Relaxed structures: Cr3Ir

In Cr3Ir, a fraction x of the Ir atoms was replaced by Rh. Every composition used one cell of 16 atoms with 4 of these sites, and the atoms and the lattice relaxed.

Cr12Ir3Rh (Fm-3), relaxed in PBEsol (VASP):
{"group": "Fm-3", "cell": {"a": 9.172}, "sites": [["Cr", "48h", 0, 0.2497, 0.1246], ["Ir", "4b", 0, 0, 0.5], ["Ir", "8c", 0.25, 0.25, 0.25], ["Rh", "4a", 0, 0, 0]]}

Cr6IrRh (Pm-3), relaxed in PBEsol (VASP):
{"group": "Pm-3", "cell": {"a": 4.581}, "sites": [["Cr", "6f", 0, 0.5, 0.2514], ["Ir", "1a", 0, 0, 0], ["Rh", "1b", 0.5, 0.5, 0.5]]}

Cr12IrRh3 (Fm-3), relaxed in PBEsol (VASP):
{"group": "Fm-3", "cell": {"a": 9.152}, "sites": [["Cr", "48h", 0, 0.1253, 0.2504], ["Ir", "4a", 0, 0, 0], ["Rh", "4b", 0, 0, 0.5], ["Rh", "8c", 0.25, 0.25, 0.25]]}
